Tetragonal Ta2WIr from first principles

This crystal was built from Ta2WRu (P4/mmm; itself made from NbRu by substitution) by replacing Ru by Ir.

Method
The geometry is from PBEsol (our DFT code, 420 eV cutoff) under symmetry constraints. Values from r2SCAN (our DFT code) follow a separate relaxation.

Computing times, on virtual CPUs of a shared Intel Xeon (Granite Rapids) server
Method | k-points | One run
PBEsol (our DFT code) | 13×13×6 | 39 s on 1 CPU
r2SCAN (our DFT code) | 13×13×6 | 72 s on 1 CPU
One run is the wall time to compute the 4-atom cell from scratch, at fixed geometry with those k-points, plus any analysis of its bands, orbitals and charges, which differs between methods.

The plasma energy is the unscreened one, from the bands' slopes on the Fermi surface, which was sampled on a fine grid of its own, and not on the k-mesh. It is not the plasmon's energy, which is shifted by transitions between bands. Among metals that have been measured, Drude fits to optical data mostly come within 10% of such values for simple and noble metals. They are up to about 40% lower for transition metals and their compounds, and lower still for strongly correlated ones. The mean over directions is a root mean square. Spin-orbit coupling can matter with Ir, Ta and W: in tests on metals with 5d elements, it lowered the plasma energy by 5% typically and 17% at most. The product ρλ of resistivity and mean free path follows from the Fermi surface alone, which was sampled on a fine grid of its own, and not on the k-mesh. It assumes one mean free path λ for all electrons, and gives neither ρ nor λ by itself. The smaller it is, the less resistivity a thin film's or wire's surfaces add. As a guide to real films it is rough: among metals that have been measured, fits to resistivity against thickness match it for some, and are larger for most, at times tenfold. The mean over directions is a harmonic one. Spin-orbit coupling can matter with Ir, Ta and W: in tests on W and Pt, it raised ρλ by 10 to 25%.

Properties
Property | Method and value
Formation energy (eV/atom) | PBEsol gives −0.308, r2SCAN gives −0.356
Volume per atom (Å³) | PBEsol gives 16.22, r2SCAN gives 16.46
Drude plasma energy (mean over directions), in eV | PBEsol gives 5.13, r2SCAN gives 5.07
Resistivity times mean free path, ρλ (mean over directions), in 10⁻¹⁶ Ω m² | PBEsol gives 10.2, r2SCAN gives 10.8

It has no band gap in PBEsol, and the states at the Fermi level are mainly Ta d and Ir d.

Stability
At 0 K, PBEsol finds an imaginary vibration in a supercell of 72 atoms, which may only come from too few k-points, though PBEsol in the program GPAW finds no imaginary vibration at the zone centre.

Structure
Tetragonal, P4/mmm (No. 123), with a = 3.224 Å, c = 6.242 Å
Ir 1d (1/2, 1/2, 1/2)
Ta 2g (0, 0, 0.248)
W 1c (1/2, 1/2, 0)